Relaxed structures: GeSi3C3Sn

Films of GeSi3C3Sn with (010) faces were cut to different thicknesses. Each has the bulk's composition, and bare surfaces. Indices refer to the conventional cell of the ordered crystal (Amm2). The in-plane lattice was held at the bulk's, and all atoms relaxed.

GeSi3C3Sn (Amm2), relaxed in PBEsol:
{"group": "Amm2", "cell": {"a": 3.301, "b": 6.889, "c": 9.787}, "sites": [["C", "2a", 0, 0, 0.5209], ["C", "4e", 0.5, 0.2299, 0.7407], ["Ge", "2a", 0, 0, 0.0067], ["Si", "2b", 0.5, 0, 0.8442], ["Si", "4d", 0, 0.2198, 0.6364], ["Sn", "2b", 0.5, 0, 0.3742]]}

GeSi3C3Sn (Amm2), relaxed in r2SCAN+SOC:
{"group": "Amm2", "cell": {"a": 3.337, "b": 6.883, "c": 9.76}, "sites": [["C", "2a", 0, 0, 0.5209], ["C", "4e", 0.5, 0.2289, 0.7405], ["Ge", "2a", 0, 0, 0.0049], ["Si", "2b", 0.5, 0, 0.8463], ["Si", "4d", 0, 0.2213, 0.6357], ["Sn", "2b", 0.5, 0, 0.3753]]}

The (010) surface of GeSi3C3Sn (Amm2), 6.9 Å film, relaxed in r2SCAN:
16
Lattice="9.7608 0 0 0 3.3369 0 0 0 19.6111" pbc="T T F"
C 7.633 1.668 6.554
Si 8.385 0 6.799
Ge 4.425 0 7.75
Si 6.346 1.668 7.876
C 9.707 0 8.087
Sn 1.364 1.668 8.171
C 7.373 1.668 9.5
Si 8.452 0 9.559
Si 3.571 0 10.052
C 2.493 1.668 10.111
Sn 6.244 1.668 11.44
C 4.826 0 11.524
Si 1.466 1.668 11.735
Ge 9.305 0 11.861
Si 3.505 0 12.812
C 2.752 1.668 13.057

The (010) surface of GeSi3C3Sn (Amm2), 6.9 Å film, relaxed in PBEsol:
16
Lattice="9.787 0 0 0 3.3014 0 0 0 19.6111" pbc="T T F"
C 7.647 1.651 6.55
Si 8.412 0 6.812
Ge 4.406 0 7.746
Si 6.355 1.651 7.875
C 9.747 0 8.088
Sn 1.388 1.651 8.185
Si 8.476 0 9.545
C 7.397 1.651 9.488
Si 3.582 0 10.066
C 2.504 1.651 10.123
Sn 6.281 1.651 11.426
C 4.854 0 11.523
Si 1.461 1.651 11.736
Ge 9.3 0 11.865
Si 3.519 0 12.799
C 2.754 1.651 13.061

The (010) surface of GeSi3C3Sn (Amm2), 6.9 Å film, relaxed in r2SCAN+SOC:
16
Lattice="9.7598 0 0 0 3.3368 0 0 0 19.6111" pbc="T T F"
C 7.633 1.668 6.557
Si 8.384 0 6.803
Ge 4.428 0 7.746
Si 6.346 1.668 7.88
C 9.704 0 8.091
Sn 1.36 1.668 8.172
C 7.374 1.668 9.504
Si 8.451 0 9.564
Si 3.571 0 10.047
C 2.494 1.668 10.107
Sn 6.24 1.668 11.439
C 4.824 0 11.52
Si 1.466 1.668 11.731
Ge 9.308 0 11.865
Si 3.504 0 12.809
C 2.753 1.668 13.054

The (010) surface of GeSi3C3Sn (Amm2), 10.3 Å film, relaxed in r2SCAN:
24
Lattice="9.7608 0 0 0 3.3369 0 0 0 23.0553" pbc="T T F"
C 7.62 1.668 6.618
Si 8.358 0 6.845
Ge 4.485 0 7.729
Si 6.335 1.668 7.94
C 9.675 0 8.125
Sn 1.349 1.668 8.126
Si 8.385 0 9.568
C 7.327 1.668 9.614
Si 3.628 0 9.99
C 2.589 1.668 10.014
C 4.733 0 11.528
Ge 9.66 0 11.528
Si 1.53 1.668 11.528
Sn 6.106 1.668 11.528
C 2.589 1.668 13.042
Si 3.628 0 13.065
C 7.327 1.668 13.441
Si 8.385 0 13.488
C 9.675 0 14.93
Sn 1.349 1.668 14.929
Si 6.335 1.668 15.115
Ge 4.485 0 15.326
Si 8.358 0 16.211
C 7.62 1.668 16.438

The (010) surface of GeSi3C3Sn (Amm2), 10.3 Å film, relaxed in PBEsol:
24
Lattice="9.787 0 0 0 3.3014 0 0 0 23.0553" pbc="T T F"
C 7.63 1.651 6.621
Si 8.382 0 6.86
Ge 4.471 0 7.708
Si 6.341 1.651 7.948
C 9.71 0 8.131
Sn 1.369 1.651 8.13
Si 8.396 0 9.549
C 7.343 1.651 9.615
Si 3.651 0 9.99
C 2.605 1.651 10.012
C 4.755 0 11.528
Ge 9.659 0 11.528
Si 1.563 1.651 11.528
Sn 6.139 1.651 11.528
C 2.605 1.651 13.044
Si 3.651 0 13.065
C 7.343 1.651 13.44
Si 8.396 0 13.507
C 9.71 0 14.924
Sn 1.369 1.651 14.925
Si 6.341 1.651 15.107
Ge 4.471 0 15.347
Si 8.382 0 16.195
C 7.63 1.651 16.434

The (010) surface of GeSi3C3Sn (Amm2), 10.3 Å film, relaxed in r2SCAN+SOC:
24
Lattice="9.7598 0 0 0 3.3368 0 0 0 23.0553" pbc="T T F"
C 7.62 1.668 6.618
Si 8.357 0 6.845
Ge 4.485 0 7.728
Si 6.334 1.668 7.941
C 9.674 0 8.126
Sn 1.348 1.668 8.127
Si 8.384 0 9.568
C 7.326 1.668 9.615
Si 3.628 0 9.989
C 2.589 1.668 10.013
C 4.732 0 11.528
Ge 9.66 0 11.528
Si 1.531 1.668 11.528
Sn 6.105 1.668 11.528
C 2.589 1.668 13.042
Si 3.628 0 13.066
C 7.326 1.668 13.441
Si 8.384 0 13.487
C 9.674 0 14.929
Sn 1.348 1.668 14.929
Si 6.334 1.668 15.114
Ge 4.485 0 15.327
Si 8.357 0 16.21
C 7.62 1.668 16.437

The (010) surface of GeSi3C3Sn (Amm2), 13.8 Å film, relaxed in r2SCAN:
32
Lattice="9.7608 0 0 0 3.3369 0 0 0 26.4996" pbc="T T F"
C 7.616 1.668 6.624
Si 8.36 0 6.844
Ge 4.469 0 7.704
Si 6.32 1.668 7.935
C 9.679 0 8.121
Sn 1.362 1.668 8.112
Si 8.391 0 9.559
C 7.318 1.668 9.609
Si 3.621 0 9.97
C 2.592 1.668 10.029
C 4.709 0 11.532
Ge 9.681 0 11.504
Si 1.528 1.668 11.531
Sn 6.1 1.668 11.515
Si 3.567 0 13.035
C 2.531 1.668 13.116
C 7.412 1.668 13.384
Si 8.447 0 13.464
Ge 4.801 0 14.996
C 9.589 0 14.968
Sn 1.22 1.668 14.985
Si 6.409 1.668 14.968
Si 8.502 0 16.53
C 7.472 1.668 16.47
Si 3.511 0 16.941
C 2.438 1.668 16.89
C 4.799 0 18.379
Sn 6.243 1.668 18.387
Si 1.44 1.668 18.565
Ge 9.35 0 18.795
Si 3.48 0 19.655
C 2.736 1.668 19.875

The (010) surface of GeSi3C3Sn (Amm2), 13.8 Å film, relaxed in PBEsol:
32
Lattice="9.787 0 0 0 3.3014 0 0 0 26.4996" pbc="T T F"
C 7.621 1.651 6.637
Si 8.377 0 6.868
Ge 4.455 0 7.668
Si 6.324 1.651 7.954
C 9.709 0 8.132
Sn 1.375 1.651 8.122
Si 8.399 0 9.547
C 7.334 1.651 9.618
Si 3.646 0 9.96
C 2.61 1.651 10.03
C 4.73 0 11.528
Ge 9.69 0 11.499
Si 1.558 1.651 11.532
Sn 6.131 1.651 11.517
Si 3.582 0 13.023
C 2.543 1.651 13.122
C 7.436 1.651 13.378
Si 8.476 0 13.476
Ge 4.797 0 15.001
C 9.624 0 14.972
Sn 1.237 1.651 14.983
Si 6.451 1.651 14.968
Si 8.539 0 16.54
C 7.503 1.651 16.47
C 2.44 1.651 16.881
Si 3.506 0 16.952
C 4.815 0 18.368
Sn 6.269 1.651 18.377
Si 1.431 1.651 18.545
Ge 9.349 0 18.832
Si 3.483 0 19.632
C 2.728 1.651 19.863

The (010) surface of GeSi3C3Sn (Amm2), 13.8 Å film, relaxed in r2SCAN+SOC:
32
Lattice="9.7598 0 0 0 3.3368 0 0 0 26.4996" pbc="T T F"
C 7.616 1.668 6.626
Si 8.359 0 6.846
Ge 4.471 0 7.702
Si 6.32 1.668 7.937
C 9.677 0 8.123
Sn 1.36 1.668 8.112
Si 8.389 0 9.561
C 7.318 1.668 9.612
Si 3.622 0 9.967
C 2.592 1.668 10.028
C 4.708 0 11.531
Ge 9.681 0 11.505
Si 1.529 1.668 11.53
Sn 6.099 1.668 11.516
Si 3.567 0 13.035
C 2.531 1.668 13.115
C 7.411 1.668 13.384
Si 8.447 0 13.465
Ge 4.801 0 14.995
C 9.588 0 14.969
Sn 1.219 1.668 14.984
Si 6.409 1.668 14.969
Si 8.502 0 16.532
C 7.471 1.668 16.472
Si 3.51 0 16.939
C 2.438 1.668 16.888
C 4.797 0 18.376
Sn 6.24 1.668 18.387
Si 1.44 1.668 18.562
Ge 9.351 0 18.797
Si 3.479 0 19.653
C 2.736 1.668 19.873

The (010) surface of GeSi3C3Sn (Amm2), 17.2 Å film, relaxed in r2SCAN:
40
Lattice="9.7608 0 0 0 3.3369 0 0 0 29.9439" pbc="T T F"
C 7.61 1.668 6.629
Si 8.351 0 6.851
Ge 4.473 0 7.69
Si 6.318 1.668 7.944
C 9.67 0 8.125
Sn 1.357 1.668 8.098
Si 8.39 0 9.56
C 7.32 1.668 9.619
Si 3.62 0 9.956
C 2.592 1.668 10.025
C 4.705 0 11.527
Ge 9.688 0 11.497
Si 1.526 1.668 11.521
Sn 6.098 1.668 11.515
Si 3.568 0 13.027
C 2.529 1.668 13.114
Si 8.448 0 13.447
C 7.423 1.668 13.401
Ge 4.82 0 14.972
C 9.57 0 14.972
Sn 1.221 1.668 14.972
Si 6.397 1.668 14.972
Si 8.448 0 16.497
C 7.423 1.668 16.543
C 2.529 1.668 16.83
Si 3.568 0 16.917
C 4.705 0 18.417
Ge 9.688 0 18.447
Si 1.526 1.668 18.423
Sn 6.098 1.668 18.429
C 2.592 1.668 19.919
Si 3.62 0 19.988
C 7.32 1.668 20.325
Si 8.39 0 20.384
C 9.67 0 21.819
Sn 1.357 1.668 21.846
Si 6.318 1.668 22
Ge 4.473 0 22.254
Si 8.351 0 23.092
C 7.61 1.668 23.314

The (010) surface of GeSi3C3Sn (Amm2), 17.2 Å film, relaxed in PBEsol:
40
Lattice="9.787 0 0 0 3.3014 0 0 0 29.9439" pbc="T T F"
C 7.615 1.651 6.644
Si 8.37 0 6.873
Ge 4.456 0 7.66
Si 6.317 1.651 7.963
C 9.703 0 8.135
Sn 1.373 1.651 8.116
Si 8.398 0 9.549
C 7.333 1.651 9.628
Si 3.643 0 9.951
C 2.609 1.651 10.03
C 4.725 0 11.526
Ge 9.699 0 11.489
Si 1.549 1.651 11.525
Sn 6.127 1.651 11.521
Si 3.579 0 13.019
C 2.537 1.651 13.123
C 7.447 1.651 13.398
Si 8.473 0 13.452
Ge 4.823 0 14.972
C 9.602 0 14.972
Sn 1.236 1.651 14.972
Si 6.429 1.651 14.972
Si 8.473 0 16.492
C 7.447 1.651 16.546
C 2.537 1.651 16.821
Si 3.579 0 16.925
C 4.725 0 18.418
Si 1.549 1.651 18.419
Sn 6.127 1.651 18.423
Ge 9.699 0 18.455
C 2.609 1.651 19.914
Si 3.643 0 19.993
C 7.333 1.651 20.315
Si 8.398 0 20.395
C 9.703 0 21.809
Sn 1.373 1.651 21.828
Si 6.317 1.651 21.981
Ge 4.456 0 22.284
Si 8.37 0 23.071
C 7.615 1.651 23.3

The (010) surface of GeSi3C3Sn (Amm2), 17.2 Å film, relaxed in r2SCAN+SOC:
40
Lattice="9.7598 0 0 0 3.3368 0 0 0 29.9439" pbc="T T F"
C 7.609 1.668 6.631
Si 8.35 0 6.853
Ge 4.474 0 7.689
Si 6.318 1.668 7.946
C 9.668 0 8.127
Sn 1.355 1.668 8.099
Si 8.388 0 9.562
C 7.319 1.668 9.621
Si 3.62 0 9.954
C 2.592 1.668 10.024
C 4.704 0 11.526
Ge 9.688 0 11.497
Si 1.527 1.668 11.521
Sn 6.096 1.668 11.516
Si 3.568 0 13.027
C 2.529 1.668 13.114
Si 8.447 0 13.447
C 7.422 1.668 13.401
Ge 4.819 0 14.972
C 9.569 0 14.972
Sn 1.221 1.668 14.972
Si 6.396 1.668 14.972
Si 8.447 0 16.497
C 7.422 1.668 16.543
C 2.529 1.668 16.83
Si 3.568 0 16.917
C 4.704 0 18.418
Ge 9.688 0 18.447
Si 1.527 1.668 18.423
Sn 6.096 1.668 18.428
C 2.592 1.668 19.92
Si 3.62 0 19.99
C 7.319 1.668 20.322
Si 8.388 0 20.382
C 9.668 0 21.817
Sn 1.355 1.668 21.845
Si 6.318 1.668 21.998
Ge 4.474 0 22.255
Si 8.35 0 23.091
C 7.609 1.668 23.313
